Relaxed structures: NbWS3Te

Biaxial strain was applied to NbWS3Te in the (0001) plane. Positive strain is tensile. Indices refer to the conventional cell of the ordered crystal (P3m1). The atoms and the rest of the lattice relaxed, so that the only stress is the imposed one.

NbWS3Te (P3m1), -1.6% biaxial strain in the (0001) plane, relaxed in PBE+D3(BJ) (GPAW):
{"group": "P3m1", "cell": {"a": 3.259, "c": 12.314}, "sites": [["Nb", "1a", 0, 0, 0.755], ["S", "1a", 0, 0, 0.1114], ["S", "1c", "2/3", "1/3", 0.6268], ["S", "1c", "2/3", "1/3", 0.8829], ["Te", "1a", 0, 0, 0.3915], ["W", "1c", "2/3", "1/3", 0.2324]]}

NbWS3Te (P3m1), -0.8% biaxial strain in the (0001) plane, relaxed in PBE+D3(BJ) (GPAW):
{"group": "P3m1", "cell": {"a": 3.285, "c": 12.286}, "sites": [["Nb", "1a", 0, 0, 0.7551], ["S", "1a", 0, 0, 0.112], ["S", "1c", "2/3", "1/3", 0.6274], ["S", "1c", "2/3", "1/3", 0.8824], ["Te", "1a", 0, 0, 0.3908], ["W", "1c", "2/3", "1/3", 0.2323]]}

NbWS3Te (P3m1), +0.8% biaxial strain in the (0001) plane, relaxed in PBE+D3(BJ) (GPAW):
{"group": "P3m1", "cell": {"a": 3.338, "c": 12.229}, "sites": [["Nb", "1a", 0, 0, 0.7551], ["S", "1a", 0, 0, 0.1132], ["S", "1c", "2/3", "1/3", 0.6283], ["S", "1c", "2/3", "1/3", 0.8815], ["Te", "1a", 0, 0, 0.3897], ["W", "1c", "2/3", "1/3", 0.2321]]}

NbWS3Te (P3m1), +1.6% biaxial strain in the (0001) plane, relaxed in PBE+D3(BJ) (GPAW):
{"group": "P3m1", "cell": {"a": 3.365, "c": 12.203}, "sites": [["Nb", "1a", 0, 0, 0.7552], ["S", "1a", 0, 0, 0.1138], ["S", "1c", "2/3", "1/3", 0.6288], ["S", "1c", "2/3", "1/3", 0.8812], ["Te", "1a", 0, 0, 0.3891], ["W", "1c", "2/3", "1/3", 0.232]]}

NbWS3Te (P3m1), +1.6% biaxial strain in the (0001) plane, other dimensions held, relaxed in PBE+D3(BJ) (GPAW):
{"group": "P3m1", "cell": {"a": 3.365, "c": 12.258}, "sites": [["Nb", "1a", 0, 0, 0.7551], ["S", "1a", 0, 0, 0.1144], ["S", "1c", "2/3", "1/3", 0.6291], ["S", "1c", "2/3", "1/3", 0.8806], ["Te", "1a", 0, 0, 0.3886], ["W", "1c", "2/3", "1/3", 0.2322]]}
